Crystal record: KCaLuH6 (P-6m2)

This crystal was modelled from KMgLuH6 (P3m1; itself made from Ba2MgH6 by substitution) by replacing Mg by Ca.

The geometry is from PBEsol (our DFT code, 420 eV cutoff) under symmetry constraints. Single-point runs followed with optB86b-vdW (VASP). Values from the machine-learned potential SevenNet-0 and r2SCAN (our DFT code) follow a separate relaxation.

Computing times, on virtual CPUs of a shared Intel Xeon (Granite Rapids) server
Method | k-points | One run
PBEsol (our DFT code) | 6×6×7 | 13 s on 1 CPU
optB86b-vdW (VASP) | 6×6×7 | not given
r2SCAN (our DFT code) | 6×6×7 | 36 s on 1 CPU
SevenNet-0 | n/a | under 1 s on 1 CPU
One run is the wall time to compute the 9-atom cell from scratch, at fixed geometry with those k-points, plus any analysis of its bands, orbitals and charges, which differs between methods.

A machine-learned potential finds that this structure, once disturbed, distorts and gains at least 107 meV per atom. In PBEsol, the conduction edge lies off the points of symmetry and was only roughly located, which at times puts the electron mass 10% or more off.

data_KCaLuH6
_symmetry_space_group_name_H-M 'P-6m2'
_symmetry_Int_Tables_number 187
_cell_length_a 5.838
_cell_length_b 5.838
_cell_length_c 3.475
_cell_angle_alpha 90
_cell_angle_beta 90
_cell_angle_gamma 120
loop_
_atom_site_label
_atom_site_fract_x
_atom_site_fract_y
_atom_site_fract_z
H1 0.3013 0.1507 0.5
H2 0.2125 0.4249 0
Ca1 0 0 0
K1 0.6667 0.3333 0
Lu1 0.3333 0.6667 0.5

K has 6 H at 2.54 Å; Lu has 6 H at 2.12 Å.

Band gap (eV): PBEsol gives 1.76, r2SCAN gives 2.33, optB86b-vdW gives 2.05
Formation energy (eV/atom): PBEsol gives −0.410, SevenNet-0 gives −0.395, r2SCAN gives −0.449
Volume per atom (Å³): PBEsol gives 11.40, SevenNet-0 gives 12.01, r2SCAN gives 11.88
Harmonic-mean electron mass (m_e): PBEsol gives 0.670, r2SCAN gives 0.696
Harmonic-mean hole mass (m_e): PBEsol gives 0.77, r2SCAN gives 0.81, optB86b-vdW gives 0.81
Highest TO phonon at Γ (cm⁻¹): PBEsol gives 1413, SevenNet-0 gives 1608

In PBEsol the gap is indirect; the valence edge is mainly H s; the conduction edge is mainly Lu d.

At 0 K, PBEsol finds it unstable, with imaginary vibration at the zone centre (down to 709i cm⁻¹).